Relaxed structures: PuCoAl

The amount of In in PuCoAl was varied, by putting it in place of one Al atom in cells of 27 and 18 atoms. In each cell the atoms and the lattice relaxed.

PuCoAl (P-62m), spin-polarized, relaxed in r2SCAN (our DFT code) (doubtful):
{"group": "P-62m", "cell": {"a": 6.889, "c": 3.854}, "sites": [["Al", "3f", 0, 0.2281, 0], ["Co", "1b", 0, 0, 0.5], ["Co", "2c", "1/3", "2/3", 0], ["Pu", "3g", 0, 0.5706, 0.5]]}

In substituting for Al in PuCoAl (P-62m), 11.1% In, spin-polarized, relaxed in PBEsol (our DFT code) (doubtful):
27
Lattice="6.6331 0.0121 3.95 -3.3061 5.7505 3.95 -3.3261 -5.7609 3.9483" pbc="T T T"
Co 0.038 0.065 1.948
Co 3.329 -1.901 3.963
In -0.809 -1.401 3.97
Al 1.589 0.015 3.952
Al -0.782 1.384 3.952
Co -3.31 1.932 3.963
Pu 3.819 0.043 5.911
Pu 1.413 2.447 5.918
Pu -1.872 3.329 5.911
Pu -1.961 -3.397 5.957
Pu 1.446 -2.421 5.958
Pu -2.819 0.042 5.958
Co 0.068 0.118 5.953
Co -0.009 -3.815 7.847
Co -3.299 -1.915 7.847
Al 2.517 -4.417 7.892
Co 3.19 -1.948 7.942
Al -0.774 -1.34 7.853
Al -5.084 -0.029 7.892
Al 1.566 0.01 7.903
Al -0.774 1.361 7.903
Co -3.282 1.788 7.942
Al 2.545 4.408 7.922
Pu 1.372 2.376 9.846
Pu 1.365 -2.426 9.852
Pu -2.783 -0.031 9.852
Co -0.008 -0.014 9.867

In substituting for Al in PuCoAl (P-62m), 16.7% In, spin-polarized, relaxed in PBEsol (our DFT code) (doubtful):
{"group": "Amm2", "cell": {"a": 7.9, "b": 11.52, "c": 6.688}, "sites": [["Al", "2b", 0.5, 0, 0.7684], ["Al", "4d", 0, 0.1175, 0.1206], ["Al", "4e", 0.5, 0.1187, 0.1159], ["Co", "4c", 0.2545, 0, 0.0138], ["Co", "4d", 0, 0.1763, 0.4864], ["Co", "4e", 0.5, 0.1645, 0.5057], ["In", "2a", 0, 0, 0.7545], ["Pu", "4c", 0.2568, 0, 0.4127], ["Pu", "8f", 0.2522, 0.2133, 0.7917]]}

In substituting for Al in PuCoAl (P-62m), 16.7% In, spin-polarized, relaxed in r2SCAN (VASP) (doubtful):
{"group": "Amm2", "cell": {"a": 8.152, "b": 11.646, "c": 6.788}, "sites": [["Al", "2b", 0.5, 0, 0.2242], ["Al", "4d", 0, 0.1171, 0.8824], ["Al", "4e", 0.5, 0.116, 0.8859], ["Co", "4c", 0.2556, 0, 0.9817], ["Co", "4d", 0, 0.1738, 0.5146], ["Co", "4e", 0.5, 0.1564, 0.4882], ["In", "2a", 0, 0, 0.2408], ["Pu", "4c", 0.2562, 0, 0.5892], ["Pu", "8f", 0.2567, 0.2121, 0.2127]]}
